Relaxed structures: MoReS4

Hydrostatic pressure was applied to MoReS4. The atoms and the lattice relaxed at each pressure.

MoReS4 (P-6m2), spin-polarized, unstable to distortion according to a learned potential, relaxed in r2SCAN+rVV10 (VASP):
{"group": "P-6m2", "cell": {"a": 3.202, "c": 12.213}, "sites": [["Mo", "1b", 0, 0, 0.5], ["Re", "1c", "1/3", "2/3", 0], ["S", "2g", 0, 0, 0.124], ["S", "2h", "1/3", "2/3", 0.3732]]}

MoReS4 (P-6m2), at 0.5 GPa, spin-polarized, relaxed in r2SCAN+rVV10 (VASP):
{"group": "P-6m2", "cell": {"a": 3.196, "c": 12.119}, "sites": [["Mo", "1b", 0, 0, 0.5], ["Re", "1c", "1/3", "2/3", 0], ["S", "2g", 0, 0, 0.1251], ["S", "2h", "1/3", "2/3", 0.3721]]}

MoReS4 (P-6m2), at 0.5 GPa, spin-polarized, relaxed in rev-vdW-DF2 (VASP):
{"group": "P-6m2", "cell": {"a": 3.165, "c": 12.073}, "sites": [["Mo", "1b", 0, 0, 0.5], ["Re", "1c", "1/3", "2/3", 0], ["S", "2g", 0, 0, 0.1293], ["S", "2h", "1/3", "2/3", 0.3698]]}

MoReS4 (P-6m2), at 1 GPa, spin-polarized, relaxed in r2SCAN+rVV10 (VASP):
{"group": "P-6m2", "cell": {"a": 3.192, "c": 12.04}, "sites": [["Mo", "1b", 0, 0, 0.5], ["Re", "1c", "1/3", "2/3", 0], ["S", "2g", 0, 0, 0.1261], ["S", "2h", "1/3", "2/3", 0.3712]]}

MoReS4 (P-6m2), at 1.5 GPa, spin-polarized, relaxed in r2SCAN+rVV10 (VASP):
{"group": "P-6m2", "cell": {"a": 3.186, "c": 11.966}, "sites": [["Mo", "1b", 0, 0, 0.5], ["Re", "1c", "1/3", "2/3", 0], ["S", "2g", 0, 0, 0.127], ["S", "2h", "1/3", "2/3", 0.3704]]}

MoReS4 (P-6m2), at 1.5 GPa, spin-polarized, relaxed in rev-vdW-DF2 (VASP):
{"group": "P-6m2", "cell": {"a": 3.147, "c": 11.967}, "sites": [["Mo", "1b", 0, 0, 0.5], ["Re", "1c", "1/3", "2/3", 0], ["S", "2g", 0, 0, 0.1316], ["S", "2h", "1/3", "2/3", 0.3683]]}
